Crystal record: Rh2SnSiS2 (P-1)

Rh2SnSiS2 was modelled from RhSnS (P21/c) by making a 4 + 4 superlattice of Sn and Si (001) planes (on the ordered crystal's own axes).

Method
Structure relaxed by r2SCAN in the program VASP. Also run on that structure: the hybrid HSE06 (VASP). Relaxed separately: PBEsol (VASP).

Computing times, on virtual CPUs of a shared AMD EPYC server
Method | k-points | One run
r2SCAN (VASP) | 4×4×2 | not given
r2SCAN (GPAW) | 4×4×2 | 49 min on 8 CPUs
PBEsol (VASP) | 4×4×2 | not given
HSE06 (VASP) | 2×2×1 | not given
One run is the wall time to compute the 24-atom cell from scratch, at fixed geometry with those k-points, plus any analysis of its bands, orbitals and charges, which differs between methods.

The formation energy's elemental references include the S8 molecule.

Structure
data_Rh2SnSiS2
_symmetry_space_group_name_H-M 'P-1'
_symmetry_Int_Tables_number 2
_cell_length_a 6.023
_cell_length_b 6.049
_cell_length_c 11.454
_cell_angle_alpha 90.02
_cell_angle_beta 98.4
_cell_angle_gamma 90.1
loop_
_atom_site_label
_atom_site_fract_x
_atom_site_fract_y
_atom_site_fract_z
S1 0.0117 0.3719 0.163
S2 0.5161 0.6226 0.3518
S3 0.2499 0.8718 0.091
S4 0.2447 0.1209 0.4032
Rh1 0.1302 0.5083 0.357
Rh2 0.3616 0.5188 0.1599
Rh3 0.6335 0.0013 0.4069
Rh4 0.9028 0.0111 0.1048
Si1 0.0329 0.1197 0.6817
Sn1 0.5478 0.1375 0.1921
Si2 0.2017 0.6233 0.5608
Sn2 0.7163 0.632 0.0626

Properties
Property | r2SCAN | HSE06 | PBEsol
Band gap (eV) | 0.00 | 0.26 | n/a
Formation energy (eV/atom) | −0.575 | n/a | −0.602
Volume per atom (Å³) | 17.20 | n/a | 16.81

It has no band gap in r2SCAN.

Stability
At 0 K, the machine-learned potential MACE-MPA-0 finds no imaginary vibration at the zone centre.